Relaxed structures: CuCdInO3

Hydrostatic pressure was applied to CuCdInO3. The atoms and the lattice relaxed at each pressure.

CuCdInO3 (P3m1), unstable to distortion according to a learned potential, relaxed in r2SCAN (VASP):
{"group": "P3m1", "cell": {"a": 3.303, "c": 7.833}, "sites": [["Cd", "1b", "1/3", "2/3", 0.0187], ["Cu", "1a", 0, 0, 0.3091], ["In", "1c", "2/3", "1/3", 0.6506], ["O", "1a", 0, 0, 0.8145], ["O", "1b", "1/3", "2/3", 0.5203], ["O", "1c", "2/3", "1/3", 0.1867]]}

CuCdInO3 (P3m1), unstable to distortion according to a learned potential, relaxed in PBEsol (Quantum ESPRESSO):
{"group": "P3m1", "cell": {"a": 3.288, "c": 7.732}, "sites": [["Cd", "1b", "1/3", "2/3", 0.0181], ["Cu", "1a", 0, 0, 0.3071], ["In", "1c", "2/3", "1/3", 0.6489], ["O", "1a", 0, 0, 0.8155], ["O", "1b", "1/3", "2/3", 0.5171], ["O", "1c", "2/3", "1/3", 0.1932]]}

CuCdInO3 (P3m1), at 5 GPa, relaxed in r2SCAN (VASP):
{"group": "P3m1", "cell": {"a": 3.278, "c": 7.668}, "sites": [["Cd", "1b", "1/3", "2/3", 0.02], ["Cu", "1a", 0, 0, 0.3137], ["In", "1c", "2/3", "1/3", 0.649], ["O", "1a", 0, 0, 0.8141], ["O", "1b", "1/3", "2/3", 0.5144], ["O", "1c", "2/3", "1/3", 0.1887]]}

CuCdInO3 (P3m1), at 5 GPa, relaxed in PBEsol (Quantum ESPRESSO):
{"group": "P3m1", "cell": {"a": 3.263, "c": 7.574}, "sites": [["Cd", "1b", "1/3", "2/3", 0.0197], ["Cu", "1a", 0, 0, 0.313], ["In", "1c", "2/3", "1/3", 0.6476], ["O", "1a", 0, 0, 0.8147], ["O", "1b", "1/3", "2/3", 0.511], ["O", "1c", "2/3", "1/3", 0.1941]]}

CuCdInO3 (P3m1), at 10 GPa, relaxed in r2SCAN (VASP):
{"group": "P3m1", "cell": {"a": 3.257, "c": 7.531}, "sites": [["Cd", "1b", "1/3", "2/3", 0.0207], ["Cu", "1a", 0, 0, 0.3164], ["In", "1c", "2/3", "1/3", 0.6479], ["O", "1a", 0, 0, 0.8143], ["O", "1b", "1/3", "2/3", 0.5106], ["O", "1c", "2/3", "1/3", 0.1901]]}

CuCdInO3 (P3m1), at 10 GPa, relaxed in PBEsol (Quantum ESPRESSO):
{"group": "P3m1", "cell": {"a": 3.244, "c": 7.44}, "sites": [["Cd", "1b", "1/3", "2/3", 0.0204], ["Cu", "1a", 0, 0, 0.3157], ["In", "1c", "2/3", "1/3", 0.6468], ["O", "1a", 0, 0, 0.8149], ["O", "1b", "1/3", "2/3", 0.5073], ["O", "1c", "2/3", "1/3", 0.195]]}

CuCdInO3 (P3m1), at 15 GPa, relaxed in r2SCAN (VASP):
{"group": "P3m1", "cell": {"a": 3.242, "c": 7.407}, "sites": [["Cd", "1b", "1/3", "2/3", 0.021], ["Cu", "1a", 0, 0, 0.3178], ["In", "1c", "2/3", "1/3", 0.647], ["O", "1a", 0, 0, 0.8148], ["O", "1b", "1/3", "2/3", 0.5078], ["O", "1c", "2/3", "1/3", 0.1916]]}

CuCdInO3 (P3m1), at 15 GPa, relaxed in PBEsol (Quantum ESPRESSO):
{"group": "P3m1", "cell": {"a": 3.228, "c": 7.32}, "sites": [["Cd", "1b", "1/3", "2/3", 0.0208], ["Cu", "1a", 0, 0, 0.3175], ["In", "1c", "2/3", "1/3", 0.646], ["O", "1a", 0, 0, 0.8153], ["O", "1b", "1/3", "2/3", 0.5046], ["O", "1c", "2/3", "1/3", 0.1958]]}

CuCdInO3 (P3m1), at 20 GPa, relaxed in r2SCAN (VASP):
{"group": "P3m1", "cell": {"a": 3.228, "c": 7.293}, "sites": [["Cd", "1b", "1/3", "2/3", 0.0214], ["Cu", "1a", 0, 0, 0.3191], ["In", "1c", "2/3", "1/3", 0.6462], ["O", "1a", 0, 0, 0.8151], ["O", "1b", "1/3", "2/3", 0.5055], ["O", "1c", "2/3", "1/3", 0.1927]]}

CuCdInO3 (P3m1), at 20 GPa, relaxed in PBEsol (Quantum ESPRESSO):
{"group": "P3m1", "cell": {"a": 3.216, "c": 7.204}, "sites": [["Cd", "1b", "1/3", "2/3", 0.021], ["Cu", "1a", 0, 0, 0.3185], ["In", "1c", "2/3", "1/3", 0.6454], ["O", "1a", 0, 0, 0.8158], ["O", "1b", "1/3", "2/3", 0.5026], ["O", "1c", "2/3", "1/3", 0.1966]]}
